Relaxed structures: Na5NiSO2

In Na5NiSO2, every O atom was replaced by C or N. Each began in the structure of Na5NiSO2, and the atoms and the lattice relaxed within its symmetry.

Na5NiSC2 (P4/mmm), held on the lattice of Na5NiSO2, spin-polarized, relaxed in PBEsol (VASP):
{"group": "P4/mmm", "cell": {"a": 4.555, "c": 7.993}, "sites": [["C", "2g", 0, 0, 0.2076], ["Na", "1b", 0, 0, 0.5], ["Na", "4i", 0, 0.5, 0.2463], ["Ni", "1a", 0, 0, 0], ["S", "1d", 0.5, 0.5, 0.5]]}
